Relaxed structures: Ga4Cl7

In Ga4Cl7 at 4 GPa, every Ga atom was replaced by Al or Tl. Each began in the structure of Ga4Cl7, and the atoms and the lattice relaxed at 4 GPa within its symmetry.

Al4Cl7 (R-3m), at 4 GPa, relaxed in r2SCAN (VASP):
{"group": "R-3m", "cell": {"a": 6.569, "c": 40.432}, "sites": [["Al", "3a", 0, 0, 0], ["Al", "3b", 0, 0, 0.5], ["Al", "6c", 0, 0, 0.1489], ["Al", "6c", 0, 0, 0.2897], ["Al", "6c", 0, 0, 0.4159], ["Cl", "6c", 0, 0, 0.3422], ["Cl", "18h", 0.0038, 0.5019, 0.134], ["Cl", "18h", 0.0148, 0.5074, 0.6047]]}

Al4Cl7 (R-3m), at 4 GPa, relaxed in PBEsol (VASP):
{"group": "R-3m", "cell": {"a": 6.455, "c": 39.804}, "sites": [["Al", "3a", 0, 0, 0], ["Al", "3b", 0, 0, 0.5], ["Al", "6c", 0, 0, 0.1465], ["Al", "6c", 0, 0, 0.2901], ["Al", "6c", 0, 0, 0.4159], ["Cl", "6c", 0, 0, 0.3436], ["Cl", "18h", 0.0009, 0.5005, 0.8663], ["Cl", "18h", 0.02, 0.51, 0.6044]]}

Tl4Cl7 (R-3m), at 4 GPa, relaxed in r2SCAN (VASP):
{"group": "R-3m", "cell": {"a": 6.947, "c": 42.19}, "sites": [["Cl", "6c", 0, 0, 0.3445], ["Cl", "18h", 0.0165, 0.5083, 0.8679], ["Cl", "18h", 0.0433, 0.5217, 0.6021], ["Tl", "3a", 0, 0, 0], ["Tl", "3b", 0, 0, 0.5], ["Tl", "6c", 0, 0, 0.1397], ["Tl", "6c", 0, 0, 0.2867], ["Tl", "6c", 0, 0, 0.4144]]}

Tl4Cl7 (R-3m), at 4 GPa, relaxed in PBEsol (VASP):
{"group": "R-3m", "cell": {"a": 6.859, "c": 41.653}, "sites": [["Cl", "6c", 0, 0, 0.3457], ["Cl", "18h", 0.0199, 0.51, 0.8681], ["Cl", "18h", 0.0462, 0.5231, 0.6018], ["Tl", "3a", 0, 0, 0], ["Tl", "3b", 0, 0, 0.5], ["Tl", "6c", 0, 0, 0.14], ["Tl", "6c", 0, 0, 0.2874], ["Tl", "6c", 0, 0, 0.4148]]}
